Relaxed structures: In2ZrF6

Films of In2ZrF6 with (010) faces were cut to different thicknesses. Each has the bulk's composition, and bare surfaces. Indices refer to the conventional cell of the ordered crystal (C2/m). The in-plane lattice was held at the bulk's, and all atoms relaxed.

In2ZrF6 (C2/m), relaxed in HSE06:
{"group": "C2/m", "cell": {"a": 7.106, "b": 7.803, "c": 7.482, "beta": 113.0}, "sites": [["F", "4i", 0.2119, 0.5, 0.9995], ["F", "8j", 0.0846, 0.1797, 0.2068], ["In", "4i", 0.1263, 0.5, 0.3033], ["Zr", "2a", 0, 0, 0]]}

The (010) surface of In2ZrF6 (C2/m), 3.9 Å film, relaxed in HSE06:
9
Lattice="7.4821 0.0841 0 -2.8604 6.5062 0 0 0 15.7945" pbc="T T F"
F 0.074 3.268 6.572
F 4.547 3.322 6.572
F 6.378 1.319 7.897
In 1.513 1.541 7.897
Zr -1.43 3.253 7.897
In 3.108 5.05 7.897
F -1.756 5.271 7.897
F 0.074 3.268 9.222
F 4.547 3.322 9.222

The (010) surface of In2ZrF6 (C2/m), 3.9 Å film, relaxed in PBEsol:
9
Lattice="6.8577 0.0049 0 -2.6982 6.4823 0 0 0 15.7945" pbc="T T F"
F 3.996 3.225 6.573
F 0.163 3.262 6.573
F 5.787 1.225 7.897
In 1.562 1.491 7.897
Zr -1.349 3.241 7.897
In 2.597 4.996 7.897
F -1.627 5.262 7.897
F 3.996 3.225 9.222
F 0.163 3.262 9.222

The (010) surface of In2ZrF6 (C2/m), 3.9 Å film, relaxed in r2SCAN:
9
Lattice="7.1597 0.1731 0 -2.6579 6.3395 0 0 0 15.7945" pbc="T T F"
F 0.181 3.18 6.57
F 4.321 3.333 6.57
F 6.162 1.32 7.897
In 1.6 1.476 7.897
Zr -1.329 3.17 7.897
In 2.901 5.036 7.897
F -1.66 5.193 7.897
F 0.181 3.18 9.224
F 4.321 3.333 9.224

The (010) surface of In2ZrF6 (C2/m), 7.7 Å film, relaxed in HSE06:
18
Lattice="7.4821 0.0841 0 -2.8604 6.5062 0 0 0 19.6595" pbc="T T F"
F 4.693 2.73 6.673
F -0.071 3.86 6.673
F -0.591 1.373 7.941
Zr -1.43 3.253 7.905
F 5.213 5.218 7.941
In 1.866 0.836 7.968
In 2.756 5.754 7.968
F 4.778 2.767 9.432
F -0.156 3.823 9.432
F 1.274 0.57 10.228
F 3.347 6.02 10.228
F 6.643 1.965 11.718
In 4.186 2.501 11.692
In 0.435 4.089 11.692
F -2.021 4.626 11.718
Zr 0 0 11.755
F 1.359 0.607 12.987
F 3.263 5.983 12.987

The (010) surface of In2ZrF6 (C2/m), 7.7 Å film, relaxed in PBEsol:
18
Lattice="6.8577 0.0049 0 -2.6982 6.4823 0 0 0 19.6595" pbc="T T F"
F 4.116 2.72 6.659
F 0.043 3.767 6.659
Zr -1.349 3.241 7.901
In 1.856 0.866 7.985
F 6.269 1.338 7.954
F -2.11 5.149 7.954
In 2.303 5.621 7.985
F 4.2 2.693 9.407
F -0.041 3.794 9.407
F 1.308 0.553 10.252
F 2.851 5.934 10.252
F -0.761 1.908 11.705
In 3.652 2.38 11.675
In 0.507 4.107 11.675
F 4.92 4.579 11.705
Zr 0 0 11.758
F 1.393 0.526 13.001
F 2.767 5.962 13.001

The (010) surface of In2ZrF6 (C2/m), 7.7 Å film, relaxed in r2SCAN:
18
Lattice="7.1597 0.1731 0 -2.6579 6.3395 0 0 0 19.6595" pbc="T T F"
F 4.432 2.845 6.671
F 0.07 3.667 6.671
Zr -1.329 3.17 7.913
In 1.863 0.887 8.001
F 6.575 1.424 7.987
F -2.073 5.089 7.987
In 2.639 5.626 8.001
F 4.523 2.808 9.435
F -0.021 3.705 9.435
F 1.308 0.535 10.225
F 3.194 5.977 10.225
Zr 0 0 11.747
F -0.744 1.919 11.673
In 3.968 2.456 11.659
In 0.534 4.057 11.659
F 5.246 4.593 11.673
F 1.399 0.498 12.989
F 3.103 6.015 12.989

The (010) surface of In2ZrF6 (C2/m), 11.6 Å film, relaxed in HSE06:
27
Lattice="7.4821 0.0841 0 -2.8604 6.5062 0 0 0 23.5246" pbc="T T F"
F 4.682 2.756 6.637
F -0.061 3.834 6.637
F 6.862 1.427 7.93
Zr -1.43 3.253 7.888
F -2.24 5.163 7.93
In 1.844 0.897 7.964
In 2.777 5.693 7.964
F 4.763 2.825 9.383
F -0.142 3.765 9.383
F 1.303 0.578 10.345
F 3.318 6.013 10.345
Zr 0 0 11.762
F -0.814 1.852 11.762
In 4.121 2.504 11.762
In 0.5 4.086 11.762
F -2.047 4.654 11.762
F 1.303 0.578 13.179
F 3.318 6.013 13.179
F 4.763 2.825 14.141
F -0.142 3.765 14.141
In 1.844 0.897 15.56
F 6.862 1.427 15.594
Zr -1.43 3.253 15.637
F -2.24 5.163 15.594
In 2.777 5.693 15.56
F 4.682 2.756 16.888
F -0.061 3.834 16.888

The (010) surface of In2ZrF6 (C2/m), 11.6 Å film, relaxed in PBEsol:
27
Lattice="6.8577 0.0049 0 -2.6982 6.4823 0 0 0 23.5246" pbc="T T F"
F 4.108 2.72 6.645
F 0.052 3.767 6.645
F 6.241 1.316 7.948
Zr -1.349 3.241 7.896
F -2.082 5.171 7.948
In 1.845 0.94 7.995
In 2.315 5.547 7.995
F 4.177 2.783 9.379
F -0.018 3.704 9.379
F 1.331 0.534 10.354
F 2.828 5.953 10.354
Zr 0 0 11.762
F -0.748 1.883 11.762
In 3.607 2.419 11.762
In 0.552 4.068 11.762
F 4.908 4.605 11.762
F 1.331 0.534 13.17
F 2.828 5.953 13.17
F 4.177 2.783 14.145
F -0.018 3.704 14.145
In 1.845 0.94 15.529
In 2.315 5.547 15.529
F 6.241 1.316 15.576
Zr -1.349 3.241 15.629
F -2.082 5.171 15.576
F 4.108 2.72 16.879
F 0.052 3.767 16.879

The (010) surface of In2ZrF6 (C2/m), 11.6 Å film, relaxed in r2SCAN:
27
Lattice="7.1597 0.1731 0 -2.6579 6.3395 0 0 0 23.5246" pbc="T T F"
F 4.416 2.874 6.697
F 0.085 3.639 6.697
Zr -1.329 3.17 7.949
In 1.82 1.002 8.035
F 6.498 1.383 8.017
F -1.996 5.13 8.017
In 2.682 5.511 8.035
F 4.474 2.996 9.449
F 0.028 3.516 9.449
F 1.325 0.536 10.344
F 3.177 5.977 10.344
Zr 0 0 11.762
F -0.755 1.884 11.762
In 3.895 2.485 11.762
In 0.607 4.028 11.762
F 5.257 4.629 11.762
F 1.325 0.536 13.18
F 3.177 5.977 13.18
F 4.474 2.996 14.076
F 0.028 3.516 14.076
In 1.82 1.002 15.489
F 6.498 1.383 15.507
F -1.996 5.13 15.507
In 2.682 5.511 15.489
Zr -1.329 3.17 15.575
F 4.416 2.874 16.828
F 0.085 3.639 16.828

The (010) surface of In2ZrF6 (C2/m), 15.5 Å film, relaxed in HSE06:
36
Lattice="7.4821 0.0841 0 -2.8604 6.5062 0 0 0 27.3896" pbc="T T F"
F 4.691 2.737 6.601
F -0.069 3.853 6.601
Zr -1.43 3.253 7.845
In 1.859 0.86 7.919
F -0.596 1.36 7.888
F 5.217 5.23 7.888
In 2.763 5.73 7.919
F 4.776 2.785 9.352
F -0.154 3.805 9.352
F 1.296 0.575 10.252
F 3.325 6.016 10.252
Zr 0 0 11.71
F -0.815 1.869 11.704
In 4.142 2.492 11.68
In 0.48 4.098 11.68
F 5.436 4.721 11.704
F 1.32 0.565 13.064
F 3.302 6.025 13.064
F 4.732 2.772 14.326
F -0.111 3.818 14.326
In 1.91 0.845 15.71
F 6.866 1.468 15.686
Zr -1.43 3.253 15.679
F -2.245 5.123 15.686
In 2.712 5.745 15.71
F 4.755 2.762 17.138
F -0.134 3.828 17.138
F 1.276 0.552 18.037
F 3.346 6.038 18.037
Zr 0 0 19.544
F 6.647 1.977 19.501
In 4.193 2.477 19.47
In 0.429 4.113 19.47
F -2.026 4.613 19.501
F 1.361 0.6 20.788
F 3.261 5.99 20.788

The (010) surface of In2ZrF6 (C2/m), 15.5 Å film, relaxed in PBEsol:
36
Lattice="6.8577 0.0049 0 -2.6982 6.4823 0 0 0 27.3896" pbc="T T F"
F 4.114 2.714 6.641
F 0.046 3.773 6.641
F 6.259 1.326 7.944
Zr -1.349 3.241 7.89
F -2.099 5.161 7.944
In 1.853 0.906 7.982
In 2.306 5.582 7.982
F 4.189 2.742 9.38
F -0.03 3.745 9.38
F 1.326 0.544 10.31
F 2.833 5.943 10.31
Zr 0 0 11.748
F -0.739 1.898 11.741
In 3.616 2.4 11.721
In 0.544 4.087 11.721
F 4.899 4.59 11.741
F 1.351 0.493 13.111
F 2.809 5.994 13.111
F 4.158 2.753 14.278
F 0.002 3.734 14.278
F 6.248 1.349 15.649
Zr -1.349 3.241 15.642
F -2.089 5.139 15.649
In 1.893 0.846 15.669
In 2.267 5.641 15.669
F 4.183 2.702 17.08
F -0.023 3.785 17.08
F 1.319 0.504 18.009
F 2.84 5.983 18.009
F -0.75 1.92 19.446
In 3.656 2.341 19.408
In 0.504 4.147 19.408
F 4.91 4.567 19.446
Zr 0 0 19.499
F 1.395 0.532 20.748
F 2.764 5.955 20.748

The (010) surface of In2ZrF6 (C2/m), 15.5 Å film, relaxed in r2SCAN:
36
Lattice="7.1597 0.1731 0 -2.6579 6.3395 0 0 0 27.3896" pbc="T T F"
F 4.424 2.857 6.695
F 0.078 3.656 6.695
Zr -1.329 3.17 7.944
F 6.538 1.401 8.024
F -2.036 5.112 8.024
In 1.842 0.946 8.051
In 2.659 5.567 8.051
F 4.5 2.909 9.453
F 0.002 3.603 9.453
F 1.322 0.527 10.334
F 3.18 5.986 10.334
In 3.908 2.457 11.733
In 0.594 4.056 11.733
Zr 0 0 11.787
F -0.716 1.912 11.779
F 5.218 4.601 11.779
F 1.358 0.459 13.157
F 3.144 6.054 13.157
F 4.473 2.884 14.233
F 0.029 3.628 14.233
F 6.547 1.431 15.61
Zr -1.329 3.17 15.602
F -2.045 5.082 15.61
In 1.923 0.886 15.657
In 2.579 5.626 15.657
F 4.509 2.816 17.056
F -0.007 3.696 17.056
F 1.331 0.434 17.937
F 3.171 6.079 17.937
In 3.988 2.397 19.339
In 0.513 4.115 19.339
Zr 0 0 19.446
F -0.707 1.942 19.366
F 5.209 4.57 19.366
F 1.407 0.486 20.695
F 3.095 6.027 20.695
